Relaxed structures: Ag3SI

In Ag3SI, every Ag atom was replaced by Li, Na or K. Each began in the structure of Ag3SI, and the atoms and the lattice relaxed within its symmetry.

Na3SI (Pm-3m), unstable to distortion according to a learned potential, relaxed in PBE:
{"group": "Pm-3m", "cell": {"a": 5.324}, "sites": [["I", "1b", 0.5, 0.5, 0.5], ["Na", "3d", 0, 0, 0.5], ["S", "1a", 0, 0, 0]]}

Na3SI (R3), held on the lattice of Ag3SI, relaxed in PBE:
{"group": "R3", "cell": {"a": 6.968, "c": 8.592}, "sites": [["I", "3a", 0, 0, 0.9927], ["Na", "9b", 0.1438, 0.3335, 0.3262], ["S", "3a", 0, 0, 0.4927]]}
